Computed properties of BaTeCl6 (C2)

This crystal was modelled from BaSF6 (C2) by replacing S by Te, then replacing F by Cl.

Method
The geometry is from PBEsol (GPAW, 600 eV cutoff) under symmetry constraints. Single-point runs followed with the hybrid HSE06 (VASP). Values from the machine-learned potential PET-MAD-S 1.6 follow a separate relaxation.

Computing times, on virtual CPUs of a shared Intel Xeon server
Method | k-points | One run
PBEsol (GPAW) | 5×5×4 | 3.1 min on 2 CPUs
r2SCAN (VASP) | 5×5×4 | not given
HSE06 (VASP) | 3×3×2 | not given
DD-r2SCANH (VASP) | 3×3×2 | not given
HSE06+BSE (VASP) | 6×6×4 | not given
PET-MAD-S 1.6 | n/a | under 1 s on 1 CPU
One run is the wall time to compute the 8-atom cell from scratch, at fixed geometry with those k-points, plus any analysis of its bands, orbitals and charges, which differs between methods. One run of DD-r2SCANH (VASP) leaves out the run for its permittivity. The time of a method with +BSE in its name includes its semilocal bands and screening, but not the run whose gap it borrows.

The cell's proportions changed by 26% as it relaxed. Spin-orbit coupling is left out of the properties listed below, though the crystal holds Te.

Structure
The crystal is monoclinic (C2). Its primitive cell in extended XYZ format, in Å:
8
Lattice="4.0822 -4.3824 -0.2354 4.0822 4.3824 -0.2354 -3.0008 0 6.9248" pbc="T T T"
Cl 2.626 -1.442 4.97
Cl 2.538 -1.442 1.484
Cl 2.801 1.882 5.375
Cl 2.362 1.882 1.079
Cl 0.078 0.158 3.167
Cl 5.086 0.158 3.287
Te 2.582 0.291 3.227
Ba 4.082 4.243 -0.235

Properties
Property | Method and value
Band gap (eV) | PBEsol gives 2.01, HSE06 gives 2.83
Formation energy (eV/atom) | PBEsol gives −1.378, PET-MAD-S 1.6 gives −1.527
Volume per atom (Å³) | PBEsol gives 30.20, PET-MAD-S 1.6 gives 30.19
Bulk modulus (GPa) | PET-MAD-S 1.6 gives 16
Harmonic-mean electron mass (m_e) | PBEsol gives 0.558

In PBEsol the gap is indirect; the valence edge is mainly Cl p and Te s; the conduction edge is mainly Te p and Cl p. r2SCAN in the program VASP disagrees on the harmonic-mean electron mass, giving 0.706 m_e. The hybrid DD-r2SCANH in the program VASP disagrees on the band gap, giving 3.56 eV. Excitons were added by the Bethe-Salpeter equation (HSE06+BSE, in VASP), on r2SCAN bands moved rigidly to the gap of HSE06. In tests, such excitons' binding energies lay 10 to 90% above those of published calculations. The ions are held still. In a polar crystal their screening weakens the real binding, at times severalfold if it is well under 1 eV. HSE06's gap is often 1 to 3 eV too narrow in a wide-gap crystal, and about 1 eV in a thin film, which puts the excitons too low by as much, and an index up to 15% too high. In HSE06+BSE, the lowest direct exciton's binding energy is 0.49 eV and the lowest bright exciton's energy is 2.45 eV. The binding energy counts from the smallest direct gap, and that exciton is bright.

Stability
At 0 K, PBEsol finds almost no stiffness against one strain, though r2SCAN in the program VASP finds no imaginary vibration at the zone centre. Local-orbital WC in the program SIESTA relaxes the crystal into a higher symmetry, or very nearly so.